Relaxed structures: Mg2ZnO3

The amount of N in strained Mg2ZnO3 was varied, by putting it in place of one O atom (next to 2 Mg and 4 Zn) in cells of 30 and 12 atoms. In each cell the atoms and the lattice normal to the strained plane relaxed.

N substituting for O (next to 2 Mg and 4 Zn) in Mg2ZnO3 (I4/mmm), under +0.75% of biaxial strain in the (001) plane, 6.67% N, spin-polarized, relaxed in PBEsol (VASP):
{"group": "I4/m", "cell": {"a": 6.75, "c": 12.674}, "sites": [["Mg", "4e", 0, 0, 0.1674], ["Mg", "16i", 0.0994, 0.3004, 0.3347], ["N", "2a", 0, 0, 0], ["O", "4e", 0, 0, 0.3322], ["O", "8h", 0.0916, 0.3009, 0.5], ["O", "16i", 0.1013, 0.3013, 0.1687], ["Zn", "2b", 0, 0, 0.5], ["Zn", "8h", 0.0979, 0.2922, 0]]}

N substituting for O (next to 2 Mg and 4 Zn) in Mg2ZnO3 (I4/mmm), under +0.75% of biaxial strain in the (001) plane, 16.7% N, spin-polarized, relaxed in PBEsol (VASP):
12
Lattice="-3.0186 3.0186 0 3.0186 3.0186 0 1.5093 -1.5093 -6.3913" pbc="T T T"
Mg 0 0 -4.265
Mg 0 3.019 -4.268
O -1.509 1.509 -4.225
O 1.509 1.509 -4.233
O 0 0 -2.166
O 0 3.019 -2.158
Mg -1.509 1.509 -2.127
Mg 1.509 1.509 -2.124
Zn 0 0 0
O -1.509 1.509 0
N 1.509 1.509 0
Zn 0 3.019 0
